Relaxed structures from a DFT study of Sb on C's site in SiC (F-43m)

They can include metastable forms, forms that only their symmetry keeps from distorting, and reference structures, such as a clean host or a free molecule. Many lattices were held, and may come from another functional.

A supercell with the defect (31 C, 1 Sb and 32 Si atoms, charge +1), relaxed in r2SCAN:
64
Lattice="0 8.7081 0 -8.7081 0 0 0 0 8.7081" pbc="T T T"
Sb -7.622 1.089 1.091
C -3.268 1.089 1.091
C -5.381 3.33 1.093
C -1.155 3.33 1.089
C -7.622 5.443 1.091
C -3.268 5.443 1.091
C -5.381 7.556 1.089
C -1.155 7.556 1.093
Si -4.339 2.183 2.181
Si -6.528 4.373 2.181
Si -2.214 4.393 2.181
Si -4.319 6.497 2.181
Si -0.005 6.517 2.181
Si -2.194 8.707 2.181
Si -0.238 2.416 2.414
Si -6.295 8.474 2.414
C -5.381 1.091 3.332
C -1.155 1.087 3.332
C -7.621 3.33 3.332
C -3.27 3.273 3.275
C -5.438 5.441 3.275
C -1.098 5.445 3.275
C -7.624 7.556 3.332
C -3.267 7.613 3.275
Si -6.528 2.183 4.371
Si -2.214 2.183 4.391
Si -4.352 4.359 4.358
Si -0.004 4.393 4.391
Si -6.528 6.497 4.391
Si -2.181 6.53 4.358
Si -4.319 8.707 4.391
Si -0.005 8.707 4.371
C -7.622 1.089 5.445
C -3.268 1.089 5.445
C -5.438 3.273 5.443
C -1.098 3.273 5.447
C -7.622 5.443 5.445
C -3.268 5.443 5.445
C -5.438 7.613 5.447
C -1.098 7.613 5.443
Si -4.319 2.183 6.496
Si -0.005 2.183 6.515
Si -6.528 4.393 6.496
Si -2.181 4.359 6.529
Si -4.352 6.53 6.529
Si -0.004 6.497 6.496
Si -6.528 8.707 6.515
Si -2.214 8.707 6.495
C -5.381 1.087 7.558
C -1.155 1.091 7.558
C -7.624 3.33 7.558
C -3.267 3.273 7.615
C -5.438 5.445 7.615
C -1.098 5.441 7.615
C -7.621 7.556 7.558
C -3.27 7.613 7.615
Si -6.295 2.416 8.472
Si -0.238 8.474 8.472
Si -2.194 2.183 8.705
Si -4.319 4.393 8.705
Si -0.005 4.373 8.705
Si -6.528 6.517 8.705
Si -2.214 6.497 8.705
Si -4.339 8.707 8.705

A supercell with the defect (107 C, 1 Sb and 108 Si atoms, charge +1), relaxed in r2SCAN:
216
Lattice="0 13.0622 0 -13.0622 0 0 0 0 13.0622" pbc="T T T"
Sb -11.973 1.09 1.088
C -7.614 1.089 1.089
C -3.272 1.089 1.089
C -9.724 3.34 1.089
C -5.443 3.27 1.089
C -1.163 3.339 1.089
C -11.974 5.449 1.089
C -7.591 5.472 1.093
C -3.295 5.472 1.085
C -9.793 7.62 1.089
C -5.443 7.62 1.089
C -1.093 7.62 1.089
C -11.974 9.791 1.089
C -7.591 9.768 1.085
C -3.295 9.768 1.093
C -9.724 11.9 1.089
C -1.163 11.9 1.089
C -5.443 11.97 1.089
Si -8.682 2.182 2.182
Si -4.361 2.182 2.182
Si -10.881 4.381 2.182
Si -6.524 4.364 2.181
Si -2.233 4.41 2.182
Si -8.7 6.539 2.181
Si -4.368 6.545 2.181
Si -0.005 6.538 2.182
Si -10.881 8.703 2.182
Si -6.518 8.696 2.181
Si -2.187 8.701 2.181
Si -8.653 10.83 2.182
Si -4.362 10.877 2.181
Si -0.005 10.859 2.182
Si -6.526 13.058 2.182
Si -2.204 13.058 2.182
Si -0.245 2.421 2.422
Si -10.642 12.818 2.422
C -9.724 1.089 3.34
C -5.443 1.089 3.27
C -1.163 1.088 3.34
C -11.975 3.339 3.34
C -7.612 3.272 3.272
C -3.279 3.276 3.276
C -5.444 5.449 3.272
C -9.791 5.451 3.272
C -1.099 5.456 3.276
C -11.974 7.62 3.27
C -7.614 7.619 3.272
C -3.272 7.62 3.272
C -9.788 9.784 3.276
C -5.443 9.791 3.272
C -1.095 9.789 3.272
C -11.975 11.9 3.34
C -7.607 11.964 3.276
C -3.274 11.968 3.272
Si -10.881 2.182 4.381
Si -6.524 2.181 4.363
Si -2.233 2.183 4.41
Si -8.704 4.359 4.359
Si -4.363 4.365 4.364
Si -0.005 4.41 4.41
Si -10.882 6.539 4.363
Si -6.53 6.533 4.36
Si -2.187 6.54 4.364
Si -8.699 8.7 4.364
Si -4.356 8.707 4.36
Si -0.004 8.701 4.363
Si -10.88 10.83 4.41
Si -6.523 10.876 4.364
Si -2.182 10.881 4.359
Si -8.653 13.058 4.41
Si -4.362 13.059 4.363
Si -0.005 13.058 4.381
C -11.974 1.089 5.449
C -5.444 3.271 5.449
C -7.618 5.445 5.445
C -3.271 5.448 5.448
C -9.792 7.619 5.449
C -5.443 7.62 5.446
C -1.095 7.62 5.449
C -7.616 9.792 5.448
C -3.269 9.795 5.446
C -5.443 11.968 5.449
C -7.591 1.093 5.472
C -3.295 1.085 5.472
C -9.791 3.272 5.451
C -1.099 3.276 5.456
C -11.971 5.472 5.472
C -11.978 9.768 5.472
C -9.788 11.964 5.456
C -1.095 11.968 5.451
Si -8.7 2.181 6.539
Si -4.368 2.181 6.545
Si -0.005 2.182 6.537
Si -10.882 4.364 6.539
Si -6.53 4.36 6.533
Si -2.187 4.365 6.54
Si -8.703 6.533 6.533
Si -4.357 6.535 6.534
Si -0.004 6.545 6.545
Si -10.882 8.696 6.545
Si -6.529 8.706 6.534
Si -2.183 8.707 6.533
Si -8.699 10.876 6.54
Si -4.356 10.88 6.533
Si -0.004 10.877 6.539
Si -10.881 13.058 6.537
Si -6.518 13.059 6.545
Si -2.187 13.059 6.539
C -9.793 1.089 7.62
C -5.443 1.089 7.62
C -1.093 1.089 7.62
C -11.974 3.27 7.62
C -7.614 3.271 7.62
C -3.272 3.271 7.621
C -9.792 5.449 7.62
C -5.443 5.446 7.62
C -1.095 5.449 7.621
C -11.974 7.62 7.62
C -7.617 7.62 7.62
C -3.269 7.62 7.62
C -9.792 9.791 7.621
C -5.443 9.794 7.62
C -1.095 9.791 7.62
C -11.974 11.97 7.62
C -7.614 11.968 7.621
C -3.272 11.968 7.62
Si -10.881 2.182 8.702
Si -6.518 2.181 8.695
Si -2.186 2.181 8.701
Si -8.698 4.365 8.699
Si -4.356 4.36 8.707
Si -0.004 4.364 8.701
Si -10.882 6.545 8.695
Si -6.529 6.535 8.706
Si -2.183 6.533 8.707
Si -8.703 8.707 8.707
Si -4.357 8.706 8.706
Si -0.004 8.696 8.695
Si -10.882 10.877 8.701
Si -6.53 10.88 8.707
Si -2.187 10.876 8.7
Si -8.7 13.059 8.701
Si -4.368 13.059 8.695
Si -0.005 13.058 8.703
C -11.974 1.089 9.791
C -7.591 1.085 9.768
C -3.295 1.092 9.768
C -9.787 3.276 9.784
C -5.443 3.271 9.791
C -1.095 3.272 9.789
C -7.616 5.448 9.792
C -3.268 5.445 9.795
C -11.978 5.472 9.768
C -9.792 7.62 9.791
C -5.443 7.62 9.794
C -1.095 7.619 9.791
C -11.971 9.768 9.768
C -7.618 9.795 9.795
C -3.271 9.792 9.793
C -9.791 11.968 9.789
C -5.444 11.968 9.791
C -1.099 11.964 9.784
Si -8.653 2.183 10.83
Si -10.88 4.41 10.83
Si -0.005 10.83 10.83
Si -2.233 13.058 10.83
Si -4.362 2.181 10.877
Si -0.005 2.182 10.859
Si -6.522 4.365 10.875
Si -2.182 4.359 10.881
Si -8.698 6.541 10.875
Si -4.356 6.533 10.88
Si -0.004 6.539 10.877
Si -10.882 8.701 10.877
Si -6.53 8.707 10.88
Si -2.187 8.7 10.876
Si -8.704 10.881 10.881
Si -4.363 10.876 10.876
Si -10.881 13.058 10.859
Si -6.524 13.059 10.877
C -9.724 1.089 11.901
C -1.163 1.089 11.901
C -11.974 3.34 11.901
C -11.975 11.9 11.901
C -5.443 1.089 11.97
C -7.607 3.276 11.964
C -3.274 3.272 11.968
C -5.443 5.449 11.969
C -9.788 5.456 11.964
C -1.095 5.451 11.968
C -11.974 7.62 11.97
C -7.614 7.62 11.969
C -3.272 7.619 11.969
C -9.791 9.789 11.968
C -5.444 9.791 11.969
C -1.099 9.784 11.965
C -7.612 11.968 11.968
C -3.279 11.964 11.965
Si -10.64 2.423 12.817
Si -0.245 12.819 12.819
Si -6.526 2.182 13.058
Si -2.204 2.182 13.058
Si -8.653 4.41 13.057
Si -4.362 4.364 13.059
Si -0.005 4.381 13.058
Si -10.881 6.538 13.058
Si -6.518 6.545 13.059
Si -2.186 6.539 13.059
Si -8.7 8.701 13.059
Si -4.368 8.696 13.059
Si -0.005 8.703 13.058
Si -2.233 10.83 13.057
Si -10.881 10.859 13.058
Si -6.524 10.877 13.059
Si -8.682 13.058 13.058
Si -4.361 13.058 13.058

A supercell with the defect (31 C, 1 Sb and 32 Si atoms, charge +1), relaxed in HSE06 with r2SCAN's correction to the forces for the k-mesh:
64
Lattice="0 8.6873 0 -8.6873 0 0 0 0 8.6873" pbc="T T T"
Sb -7.604 1.086 1.088
C -3.26 1.086 1.088
C -5.369 3.322 1.091
C -1.152 3.322 1.086
C -7.604 5.43 1.088
C -3.26 5.43 1.088
C -5.369 7.538 1.086
C -1.152 7.538 1.09
Si -4.329 2.177 2.176
Si -6.513 4.362 2.176
Si -2.209 4.382 2.176
Si -4.308 6.482 2.176
Si -0.004 6.502 2.176
Si -2.188 8.686 2.176
Si -0.237 2.41 2.409
Si -6.28 8.453 2.409
C -5.369 1.088 3.324
C -1.152 1.084 3.324
C -7.602 3.322 3.324
C -3.262 3.265 3.267
C -5.426 5.429 3.267
C -1.095 5.431 3.267
C -7.606 7.538 3.324
C -3.259 7.596 3.267
Si -4.342 4.349 4.347
Si -2.176 6.515 4.347
Si -6.513 2.177 4.36
Si -2.209 2.178 4.381
Si -0.005 4.382 4.381
Si -6.512 6.481 4.381
Si -4.308 8.686 4.381
Si -0.004 8.686 4.36
C -7.604 1.086 5.432
C -3.26 1.086 5.432
C -5.426 3.265 5.431
C -1.095 3.265 5.433
C -7.604 5.43 5.432
C -3.26 5.43 5.432
C -5.426 7.595 5.433
C -1.095 7.596 5.431
Si -4.308 2.178 6.48
Si -0.004 2.177 6.501
Si -2.176 4.349 6.513
Si -6.513 4.382 6.48
Si -4.342 6.515 6.513
Si -0.005 6.482 6.48
Si -6.513 8.686 6.501
Si -2.209 8.686 6.48
C -5.369 1.084 7.54
C -1.152 1.088 7.54
C -7.607 3.322 7.54
C -7.602 7.538 7.54
C -3.259 3.265 7.598
C -5.426 5.431 7.598
C -1.095 5.429 7.597
C -3.262 7.595 7.597
Si -6.28 2.41 8.452
Si -0.237 8.453 8.452
Si -2.188 2.177 8.685
Si -4.308 4.382 8.684
Si -0.004 4.362 8.685
Si -6.513 6.502 8.685
Si -2.209 6.481 8.684
Si -4.329 8.686 8.685

A supercell with the defect (31 C, 1 Sb and 32 Si atoms, charge +1), relaxed in PBEsol with r2SCAN's correction to the forces for the k-mesh:
64
Lattice="0 8.7165 0 -8.7165 0 0 0 0 8.7165" pbc="T T T"
Sb -7.629 1.091 1.091
C -3.271 1.09 1.092
C -5.386 3.334 1.097
C -1.157 3.334 1.088
C -7.63 5.448 1.092
C -3.272 5.448 1.092
C -5.386 7.563 1.088
C -1.157 7.563 1.097
Si -4.344 2.185 2.183
Si -6.535 4.376 2.183
Si -2.217 4.397 2.184
Si -4.322 6.503 2.184
Si -0.004 6.524 2.183
Si -2.195 8.715 2.183
Si -0.244 2.424 2.423
Si -6.296 8.476 2.423
C -5.386 1.094 3.336
C -1.157 1.085 3.336
C -7.625 3.334 3.336
C -3.272 3.275 3.277
C -5.444 5.447 3.277
C -1.099 5.449 3.278
C -7.635 7.563 3.336
C -3.271 7.621 3.278
Si -6.535 2.185 4.374
Si -2.216 2.185 4.395
Si -4.356 4.364 4.362
Si -0.005 4.397 4.396
Si -6.534 6.503 4.395
Si -2.183 6.537 4.362
Si -4.322 8.715 4.395
Si -0.004 8.715 4.374
C -5.444 3.275 5.449
C -1.099 7.621 5.449
C -7.63 1.09 5.45
C -3.271 1.09 5.45
C -1.099 3.275 5.451
C -7.629 5.448 5.45
C -3.271 5.448 5.45
C -5.444 7.621 5.451
Si -4.322 2.186 6.501
Si -0.004 2.185 6.523
Si -6.534 4.397 6.501
Si -2.183 4.364 6.535
Si -4.356 6.536 6.535
Si -0.005 6.503 6.501
Si -6.535 8.715 6.523
Si -2.217 8.715 6.501
C -5.386 1.085 7.565
C -1.157 1.094 7.565
C -7.634 3.334 7.565
C -3.27 3.275 7.623
C -5.444 5.449 7.623
C -1.099 5.447 7.623
C -7.625 7.563 7.565
C -3.272 7.621 7.623
Si -6.294 2.426 8.473
Si -0.244 8.476 8.475
Si -2.195 2.185 8.714
Si -4.323 4.397 8.713
Si -0.004 4.376 8.714
Si -6.535 6.525 8.714
Si -2.216 6.503 8.713
Si -4.344 8.715 8.714
